Relaxed structures: WTi2SnS8

One point defect at a time was put into WTi2SnS8: Ti vacancy; Sn-on-Ti antisite; W interstitial. The perfect cell has 36 atoms. Its lattice was held, and the atoms relaxed.

WTi2SnS8 (C2/m), relaxed in r2SCAN:
{"group": "C2/m", "cell": {"a": 11.781, "b": 6.925, "c": 7.367, "beta": 122.75}, "sites": [["S", "4i", 0.2378, 0, 0.7181], ["S", "4i", 0.2435, 0.5, 0.7283], ["S", "8j", 0.0025, 0.2565, 0.27], ["Sn", "2b", 0, 0.5, 0], ["Ti", "4f", 0.25, 0.25, 0.5], ["W", "2d", 0, 0.5, 0.5]]}

WTi2SnS8 (C2/m), relaxed in PBEsol:
{"group": "C2/m", "cell": {"a": 11.472, "b": 6.772, "c": 7.34, "beta": 122.14}, "sites": [["S", "4i", 0.2337, 0, 0.7175], ["S", "4i", 0.2467, 0.5, 0.732], ["S", "8j", 0.0008, 0.2505, 0.2703], ["Sn", "2b", 0, 0.5, 0], ["Ti", "4f", 0.25, 0.25, 0.5], ["W", "2d", 0, 0.5, 0.5]]}

A neutral Ti vacancy in WTi2SnS8 (C2/m), 36-atom cell, relaxed in r2SCAN:
{"group": "P-1", "cell": {"a": 7.367, "b": 9.958, "c": 11.941, "alpha": 112.71, "beta": 105.48, "gamma": 95.73}, "sites": [["S", "2i", 0.0117, 0.763, 0.0113], ["S", "2i", 0.0164, 0.7435, 0.5058], ["S", "2i", 0.148, 0.4252, 0.3354], ["S", "2i", 0.1651, 0.4097, 0.8186], ["S", "2i", 0.1856, 0.9108, 0.8335], ["S", "2i", 0.1903, 0.9179, 0.3348], ["S", "2i", 0.3115, 0.5811, 0.6625], ["S", "2i", 0.316, 0.5989, 0.172], ["S", "2i", 0.3496, 0.0791, 0.1641], ["S", "2i", 0.358, 0.0741, 0.6657], ["S", "2i", 0.4799, 0.755, 0.0055], ["S", "2i", 0.4819, 0.759, 0.5011], ["Sn", "1h", 0.5, 0.5, 0.5], ["Sn", "2i", 0.1606, 0.1573, 0.8146], ["Ti", "1d", 0.5, 0, 0], ["Ti", "2i", 0.1414, 0.6666, 0.3241], ["Ti", "2i", 0.3473, 0.835, 0.6658], ["W", "1g", 0, 0.5, 0.5], ["W", "2i", 0.3063, 0.8118, 0.1485]]}

A neutral Ti vacancy in WTi2SnS8 (C2/m), 36-atom cell, relaxed in PBEsol:
{"group": "P-1", "cell": {"a": 7.34, "b": 9.793, "c": 11.666, "alpha": 112.33, "beta": 105.16, "gamma": 97.26}, "sites": [["S", "2i", 0.0088, 0.7409, 0.4939], ["S", "2i", 0.0275, 0.7506, 0.002], ["S", "2i", 0.1439, 0.4138, 0.3333], ["S", "2i", 0.1449, 0.8961, 0.8159], ["S", "2i", 0.1504, 0.4253, 0.8335], ["S", "2i", 0.2002, 0.9109, 0.3362], ["S", "2i", 0.3136, 0.5899, 0.6682], ["S", "2i", 0.315, 0.5804, 0.1644], ["S", "2i", 0.3513, 0.0832, 0.6612], ["S", "2i", 0.3625, 0.0721, 0.1653], ["S", "2i", 0.4816, 0.7628, 0.4993], ["S", "2i", 0.4995, 0.7405, 0.0084], ["Sn", "1h", 0.5, 0.5, 0.5], ["Sn", "2i", 0.1518, 0.1519, 0.8179], ["Ti", "1c", 0, 0.5, 0], ["Ti", "2i", 0.1729, 0.6653, 0.3322], ["Ti", "2i", 0.3213, 0.8421, 0.6739], ["W", "1g", 0, 0.5, 0.5], ["W", "2i", 0.3448, 0.8326, 0.1517]]}

A neutral Sn-on-Ti antisite in WTi2SnS8 (C2/m), 36-atom cell, relaxed in r2SCAN:
36
Lattice="4.5396 0 -5.8022 8.4158 0 5.3225 -1.9381 -10.3876 -5.5623" pbc="T T T"
S 5.827 -8.76 -7.361
S 2.235 -6.812 -7.16
Ti 7.778 -8.656 -5.922
Sn 4.526 -10.315 -5.765
Sn 4.54 -3.463 -5.802
Sn 1.301 -8.656 -5.682
S 6.672 -6.902 -4.601
S 9.785 -5.196 -4.583
S 6.792 -10.366 -4.498
S 9.73 -8.552 -4.483
S 6.846 -3.506 -4.537
S 0.244 -6.814 -4.252
S 3.266 -5.155 -4.279
S 3.328 -8.745 -4.161
S 3.353 -1.762 -4.242
W 8.6 -6.697 -3.327
W 8.895 -0.228 -2.955
W 2.27 -3.463 -2.901
S 7.689 -8.568 -1.881
S 7.636 -5.183 -1.802
S 10.649 -3.419 -1.745
S 7.71 -1.729 -1.699
S 10.823 -0.023 -1.681
S 1.186 -5.163 -1.56
S 4.225 -6.946 -1.544
S 4.284 -3.473 -1.544
S 1.274 -1.77 -1.523
S 4.295 -0.111 -1.55
Ti 9.711 -5.122 -0.416
Sn 6.491 -6.998 -0.277
Ti 3.186 -5.149 -0.277
Ti 9.769 -1.776 -0.203
Ti 3.245 -1.803 -0.063
S 8.671 -3.452 1.064
S 5.319 -1.742 1.323
S 2.305 -0.113 1.357

A neutral Sn-on-Ti antisite in WTi2SnS8 (C2/m), 36-atom cell, relaxed in PBEsol:
36
Lattice="4.5952 0 -5.7232 8.3494 0 5.1174 -1.8771 -10.1586 -5.4203" pbc="T T T"
S 5.907 -8.536 -7.303
S 2.313 -6.636 -7.035
Ti 7.831 -8.465 -5.875
Sn 4.586 -10.076 -5.693
Sn 4.595 -3.386 -5.723
Sn 1.359 -8.465 -5.572
S 6.671 -6.752 -4.6
S 9.825 -5.039 -4.587
S 6.904 -3.441 -4.474
S 6.845 -10.13 -4.428
S 9.755 -8.395 -4.447
S 3.295 -5.085 -4.208
S 3.414 -1.689 -4.156
S 3.377 -8.531 -4.064
S 0.298 -6.639 -4.113
W 8.619 -6.532 -3.352
W 8.921 -0.24 -2.977
W 2.298 -3.386 -2.862
S 7.69 -8.4 -1.962
S 7.614 -5.028 -1.857
S 10.636 -3.331 -1.854
S 7.715 -1.733 -1.742
S 10.869 -0.021 -1.729
S 4.223 -6.801 -1.598
S 1.182 -5.083 -1.568
S 4.328 -3.421 -1.551
S 4.297 -0.134 -1.61
S 1.3 -1.687 -1.515
Ti 9.675 -4.982 -0.503
Sn 6.481 -6.855 -0.333
Ti 3.176 -5.052 -0.297
Ti 9.769 -1.721 -0.309
Ti 3.27 -1.79 -0.102
S 8.616 -3.351 0.945
S 5.331 -1.744 1.251
S 2.282 -0.137 1.311

A neutral W interstitial in WTi2SnS8 (C2/m), 36-atom cell, relaxed in r2SCAN:
{"group": "P-1", "cell": {"a": 7.367, "b": 9.958, "c": 11.941, "alpha": 112.71, "beta": 105.48, "gamma": 95.73}, "sites": [["S", "2i", 0.0017, 0.7447, 0.5016], ["S", "2i", 0.0112, 0.7414, 0.0013], ["S", "2i", 0.1424, 0.3949, 0.8197], ["S", "2i", 0.1564, 0.4203, 0.3396], ["S", "2i", 0.1769, 0.9121, 0.3445], ["S", "2i", 0.2534, 0.9773, 0.8781], ["S", "2i", 0.3033, 0.5803, 0.1753], ["S", "2i", 0.3064, 0.0986, 0.1958], ["S", "2i", 0.3168, 0.6236, 0.6904], ["S", "2i", 0.3669, 0.0769, 0.6731], ["S", "2i", 0.4589, 0.6982, 0], ["S", "2i", 0.4785, 0.7519, 0.501], ["Sn", "1a", 0, 0, 0], ["Sn", "2i", 0.3469, 0.3345, 0.6675], ["Ti", "1f", 0.5, 0, 0.5], ["Ti", "1g", 0, 0.5, 0.5], ["Ti", "2i", 0.1397, 0.6328, 0.8338], ["Ti", "2i", 0.3105, 0.8162, 0.1811], ["W", "2i", 0.1581, 0.6606, 0.3483], ["W", "2i", 0.4973, 0.1351, 0.083]]}

A neutral W interstitial in WTi2SnS8 (C2/m), 36-atom cell, relaxed in PBEsol:
{"group": "P-1", "cell": {"a": 7.34, "b": 9.793, "c": 11.666, "alpha": 112.33, "beta": 105.16, "gamma": 97.26}, "sites": [["S", "2i", 0.0054, 0.7351, 0.9978], ["S", "2i", 0.0207, 0.7541, 0.5056], ["S", "2i", 0.1052, 0.8957, 0.7977], ["S", "2i", 0.1305, 0.4051, 0.8264], ["S", "2i", 0.1686, 0.4279, 0.3448], ["S", "2i", 0.183, 0.9186, 0.3386], ["S", "2i", 0.3124, 0.6001, 0.6721], ["S", "2i", 0.3138, 0.5705, 0.1757], ["S", "2i", 0.3706, 0.0653, 0.6897], ["S", "2i", 0.3784, 0.0962, 0.1262], ["S", "2i", 0.4593, 0.6926, 0.9974], ["S", "2i", 0.4975, 0.7565, 0.5062], ["Sn", "1a", 0, 0, 0], ["Sn", "2i", 0.3268, 0.3341, 0.6684], ["Ti", "1f", 0.5, 0, 0.5], ["Ti", "1g", 0, 0.5, 0.5], ["Ti", "2i", 0.1361, 0.639, 0.8198], ["Ti", "2i", 0.303, 0.7967, 0.1642], ["W", "2i", 0.1818, 0.6797, 0.351], ["W", "2i", 0.4109, 0.0521, 0.9158]]}
